Relaxed structures: Ga4AlN2As3

In Ga4AlN2As3 at 10 GPa, every As atom was replaced by P or Sb. Each began in the structure of Ga4AlN2As3, and the atoms and the lattice relaxed at 10 GPa within its symmetry.

Ga4AlN2As3 (R3m), at 10 GPa, relaxed in revTPSS (VASP):
{"group": "R3m", "cell": {"a": 3.539, "c": 44.709}, "sites": [["Al", "3a", 0, 0, 0.1864], ["As", "3a", 0, 0, 0.0573], ["As", "3a", 0, 0, 0.2398], ["As", "3a", 0, 0, 0.6486], ["Ga", "3a", 0, 0, 0.0052], ["Ga", "3a", 0, 0, 0.4142], ["Ga", "3a", 0, 0, 0.5963], ["Ga", "3a", 0, 0, 0.8007], ["N", "3a", 0, 0, 0.4573], ["N", "3a", 0, 0, 0.8442]]}

Ga4AlN2As3 (R3m), at 10 GPa, relaxed in rMS-RPBEl (VASP):
{"group": "R3m", "cell": {"a": 3.569, "c": 44.643}, "sites": [["Al", "3a", 0, 0, 0.8133], ["As", "3a", 0, 0, 0.3512], ["As", "3a", 0, 0, 0.7597], ["As", "3a", 0, 0, 0.9426], ["Ga", "3a", 0, 0, 0.1991], ["Ga", "3a", 0, 0, 0.4039], ["Ga", "3a", 0, 0, 0.5862], ["Ga", "3a", 0, 0, 0.995], ["N", "3a", 0, 0, 0.1558], ["N", "3a", 0, 0, 0.5432]]}

Ga4AlN2P3 (R3m), at 10 GPa, relaxed in r2SCAN (VASP):
{"group": "R3m", "cell": {"a": 3.479, "c": 43.32}, "sites": [["Al", "3a", 0, 0, 0.1891], ["Ga", "3a", 0, 0, 0.0039], ["Ga", "3a", 0, 0, 0.4111], ["Ga", "3a", 0, 0, 0.5969], ["Ga", "3a", 0, 0, 0.8007], ["N", "3a", 0, 0, 0.4557], ["N", "3a", 0, 0, 0.8453], ["P", "3a", 0, 0, 0.0562], ["P", "3a", 0, 0, 0.242], ["P", "3a", 0, 0, 0.6492]]}

Ga4AlN2P3 (R3m), at 10 GPa, relaxed in PBEsol (VASP):
{"group": "R3m", "cell": {"a": 3.464, "c": 43.331}, "sites": [["Al", "3a", 0, 0, 0.1888], ["Ga", "3a", 0, 0, 0.0042], ["Ga", "3a", 0, 0, 0.4115], ["Ga", "3a", 0, 0, 0.597], ["Ga", "3a", 0, 0, 0.8006], ["N", "3a", 0, 0, 0.4558], ["N", "3a", 0, 0, 0.8452], ["P", "3a", 0, 0, 0.0562], ["P", "3a", 0, 0, 0.2418], ["P", "3a", 0, 0, 0.649]]}

Ga4AlN2P3 (R3m), at 10 GPa, relaxed in revTPSS (VASP):
{"group": "R3m", "cell": {"a": 3.47, "c": 43.477}, "sites": [["Al", "3a", 0, 0, 0.1887], ["Ga", "3a", 0, 0, 0.0043], ["Ga", "3a", 0, 0, 0.4115], ["Ga", "3a", 0, 0, 0.597], ["Ga", "3a", 0, 0, 0.8005], ["N", "3a", 0, 0, 0.456], ["N", "3a", 0, 0, 0.8453], ["P", "3a", 0, 0, 0.0562], ["P", "3a", 0, 0, 0.2416], ["P", "3a", 0, 0, 0.649]]}

Ga4AlN2P3 (R3m), at 10 GPa, relaxed in rMS-RPBEl (VASP):
{"group": "R3m", "cell": {"a": 3.491, "c": 43.429}, "sites": [["Al", "3a", 0, 0, 0.1888], ["Ga", "3a", 0, 0, 0.0042], ["Ga", "3a", 0, 0, 0.4113], ["Ga", "3a", 0, 0, 0.5968], ["Ga", "3a", 0, 0, 0.8005], ["N", "3a", 0, 0, 0.4556], ["N", "3a", 0, 0, 0.8451], ["P", "3a", 0, 0, 0.0564], ["P", "3a", 0, 0, 0.242], ["P", "3a", 0, 0, 0.6493]]}
